Relaxed structures: Li2TaNbO6

One point defect at a time was put into Li2TaNbO6: O vacancy (site 2 of 2); Ta vacancy; O interstitial. The perfect cell has 40 atoms. Its lattice was held, and the atoms relaxed.

A neutral O interstitial in Li2TaNbO6 (R3), 40-atom cell, relaxed in PBE (VASP):
41
Lattice="5.1886 -2.9957 4.6532 -5.1886 -2.9957 4.6532 0 -5.9913 -4.6532" pbc="T T T"
Ta -2.534 -7.48 -2.288
Ta 0.001 -3.015 -2.318
O 0.713 -7.146 -1.853
O -1.922 -5.937 -1.363
O 1.059 -4.294 -1.358
O 1.417 -7.897 -0.782
Li -0.056 -5.789 -0.661
Nb -2.61 -4.498 0.039
Nb 2.603 -4.484 0.042
O -3.401 -9.234 0.78
O -3.594 -5.842 0.941
O -1.03 -1.331 0.89
O -0.641 -7.516 1.019
O 4.586 -7.491 0.973
O 1.586 -5.793 0.971
O -0.924 -4.748 0.953
O 1.954 -3.002 1.039
O 1.615 -9.303 1.077
Li -2.604 -7.506 1.633
Li 2.574 -7.511 1.638
Li -0.035 -2.991 1.594
Ta -2.544 -10.451 2.305
Ta 0.008 -5.973 2.372
O -1.912 -8.921 3.24
O -4.514 -4.474 3.241
O 3.753 -2.832 3.234
O 1.027 -10.707 3.326
O 1.037 -7.318 3.291
O -1.639 -6.173 3.319
O 3.554 -6.212 3.297
O 0.67 -4.47 3.326
O -1.44 -2.824 3.288
Li 0.033 -8.99 3.937
Li -2.625 -4.452 3.861
Li 2.665 -4.443 3.91
Nb -5.161 -3.004 4.642
Nb -0.052 -3.082 4.789
O -0.925 -7.746 5.592
O 1.996 -6.009 5.683
O -0.975 -4.455 5.663
Li 0.028 -6.068 6.382
